Relaxed structures: Zn2SeTe

In Zn2SeTe at 0.5 GPa, every Zn atom was replaced by Hg or Pb. Each began in the structure of Zn2SeTe, and the atoms and the lattice relaxed at 0.5 GPa within its symmetry.

Zn2SeTe (P3m1), at 0.5 GPa, relaxed in r2SCAN:
{"group": "P3m1", "cell": {"a": 4.15, "c": 20.441}, "sites": [["Se", "1a", 0, 0, 0.2921], ["Se", "1c", "2/3", "1/3", 0.1354], ["Se", "1c", "2/3", "1/3", 0.4488], ["Te", "1a", 0, 0, 0.6145], ["Te", "1a", 0, 0, 0.9674], ["Te", "1c", "2/3", "1/3", 0.791], ["Zn", "1a", 0, 0, 0.1718], ["Zn", "1a", 0, 0, 0.4852], ["Zn", "1a", 0, 0, 0.8389], ["Zn", "1c", "2/3", "1/3", 0.0156], ["Zn", "1c", "2/3", "1/3", 0.3285], ["Zn", "1c", "2/3", "1/3", 0.6625]]}

Zn2SeTe (P3m1), at 0.5 GPa, relaxed in HISS:
{"group": "P3m1", "cell": {"a": 4.147, "c": 20.425}, "sites": [["Se", "1a", 0, 0, 0.2921], ["Se", "1c", "2/3", "1/3", 0.1353], ["Se", "1c", "2/3", "1/3", 0.4489], ["Te", "1a", 0, 0, 0.6146], ["Te", "1a", 0, 0, 0.9674], ["Te", "1c", "2/3", "1/3", 0.791], ["Zn", "1a", 0, 0, 0.1718], ["Zn", "1a", 0, 0, 0.4852], ["Zn", "1a", 0, 0, 0.8388], ["Zn", "1c", "2/3", "1/3", 0.0155], ["Zn", "1c", "2/3", "1/3", 0.3286], ["Zn", "1c", "2/3", "1/3", 0.6624]]}

Hg2SeTe (P3m1), at 0.5 GPa, relaxed in r2SCAN:
{"group": "P3m1", "cell": {"a": 4.492, "c": 22.082}, "sites": [["Hg", "1a", 0, 0, 0.1711], ["Hg", "1a", 0, 0, 0.4858], ["Hg", "1a", 0, 0, 0.8393], ["Hg", "1c", "2/3", "1/3", 0.0147], ["Hg", "1c", "2/3", "1/3", 0.328], ["Hg", "1c", "2/3", "1/3", 0.663], ["Se", "1a", 0, 0, 0.2925], ["Se", "1c", "2/3", "1/3", 0.1353], ["Se", "1c", "2/3", "1/3", 0.4498], ["Te", "1a", 0, 0, 0.6149], ["Te", "1a", 0, 0, 0.9667], ["Te", "1c", "2/3", "1/3", 0.7908]]}

Hg2SeTe (P3m1), at 0.5 GPa, relaxed in PBEsol:
{"group": "P3m1", "cell": {"a": 4.453, "c": 21.879}, "sites": [["Hg", "1a", 0, 0, 0.1708], ["Hg", "1a", 0, 0, 0.486], ["Hg", "1a", 0, 0, 0.8392], ["Hg", "1c", "2/3", "1/3", 0.0145], ["Hg", "1c", "2/3", "1/3", 0.328], ["Hg", "1c", "2/3", "1/3", 0.6631], ["Se", "1a", 0, 0, 0.2925], ["Se", "1c", "2/3", "1/3", 0.1352], ["Se", "1c", "2/3", "1/3", 0.45], ["Te", "1a", 0, 0, 0.6151], ["Te", "1a", 0, 0, 0.9666], ["Te", "1c", "2/3", "1/3", 0.7908]]}

Pb2SeTe (P3m1), at 0.5 GPa, relaxed in r2SCAN:
{"group": "P3m1", "cell": {"a": 5.359, "c": 18.837}, "sites": [["Pb", "1a", 0, 0, 0.1532], ["Pb", "1a", 0, 0, 0.472], ["Pb", "1a", 0, 0, 0.8126], ["Pb", "1c", "2/3", "1/3", 0.3126], ["Pb", "1c", "2/3", "1/3", 0.6378], ["Pb", "1c", "2/3", "1/3", 0.9873], ["Se", "1a", 0, 0, 0.3127], ["Se", "1c", "2/3", "1/3", 0.1508], ["Se", "1c", "2/3", "1/3", 0.4745], ["Te", "1a", 0, 0, 0.6422], ["Te", "1a", 0, 0, 0.9832], ["Te", "1c", "2/3", "1/3", 0.8127]]}

Pb2SeTe (P3m1), at 0.5 GPa, relaxed in PBEsol:
{"group": "P3m1", "cell": {"a": 5.303, "c": 18.6}, "sites": [["Pb", "1a", 0, 0, 0.1529], ["Pb", "1a", 0, 0, 0.4723], ["Pb", "1a", 0, 0, 0.8126], ["Pb", "1c", "2/3", "1/3", 0.3127], ["Pb", "1c", "2/3", "1/3", 0.6382], ["Pb", "1c", "2/3", "1/3", 0.9872], ["Se", "1a", 0, 0, 0.3127], ["Se", "1c", "2/3", "1/3", 0.1505], ["Se", "1c", "2/3", "1/3", 0.4748], ["Te", "1a", 0, 0, 0.6425], ["Te", "1a", 0, 0, 0.9828], ["Te", "1c", "2/3", "1/3", 0.8126]]}

Pb2SeTe (P3m1), at 0.5 GPa, relaxed in HISS:
{"group": "P3m1", "cell": {"a": 5.319, "c": 18.923}, "sites": [["Pb", "1a", 0, 0, 0.1533], ["Pb", "1a", 0, 0, 0.4719], ["Pb", "1a", 0, 0, 0.8126], ["Pb", "1c", "2/3", "1/3", 0.3124], ["Pb", "1c", "2/3", "1/3", 0.6375], ["Pb", "1c", "2/3", "1/3", 0.9871], ["Se", "1a", 0, 0, 0.3128], ["Se", "1c", "2/3", "1/3", 0.1511], ["Se", "1c", "2/3", "1/3", 0.4746], ["Te", "1a", 0, 0, 0.6421], ["Te", "1a", 0, 0, 0.9835], ["Te", "1c", "2/3", "1/3", 0.8129]]}
